Tetragonal Zr2Rh12AlGa from first principles

This crystal was modelled from HfRh6Ga (P4/mmm) by replacing Hf by Zr, then replacing 50% of the Ga by Al in an ordered pattern.

Method
We optimised the atoms and lattice with plane-wave r2SCAN in VASP, keeping the symmetry. We then ran OFR2 (VASP) on the result. For comparison we relaxed it with PBEsol (Quantum ESPRESSO) and the machine-learned potential PET-OMAD-S.

Computing times, on virtual CPUs of a shared Intel Xeon server
Method | k-points | One run
r2SCAN (VASP) | 6×6×6 | not given
r2SCAN (GPAW) | 6×6×6 | 7.3 min on 8 CPUs
PBEsol (Quantum ESPRESSO) | 6×6×6 | not given
OFR2 (VASP) | 6×6×6 | not given
PET-OMAD-S | n/a | under 1 s on 1 CPU
One run is the wall time to compute the 16-atom cell from scratch, at fixed geometry with those k-points, plus any analysis of its bands, orbitals and charges, which differs between methods.

OFR2 is an orbital-free form of r2SCAN, made for metals, which takes the density's Laplacian in place of the kinetic energy density. The density of states is a broadened average over interpolated bands, and can be 20% or more from the value at the Fermi level itself. The k-mesh alone can make changes of about 3% in the density of states, so its trend here is hardly resolved.

Structure
The crystal is tetragonal, I4/mmm (No. 139), with a = 7.763 Å, c = 7.710 Å. Its sites are Al 2a (0, 0, 0); Ga 2b (0, 0, 1/2); Rh 8h (0.249, 0.249, 0), 16n (0, 0.241, 0.250); Zr 4c (0, 1/2, 0).

Properties
Formation energy (eV/atom): r2SCAN gives −0.575, PBEsol gives −0.533, PET-OMAD-S gives −0.545
Volume per atom (Å³): r2SCAN gives 14.52, PBEsol gives 14.28, PET-OMAD-S gives 14.21
Bulk modulus (GPa): PET-OMAD-S gives 222
Density of states within 0.4 eV of E_F (states/eV per atom): r2SCAN gives 0.80, PBEsol gives 0.87, OFR2 gives 0.87

It has no band gap in r2SCAN, and the states at the Fermi level are mainly Rh d.

Stability
At 0 K, PET-OMAD-S finds no imaginary vibration at the zone centre.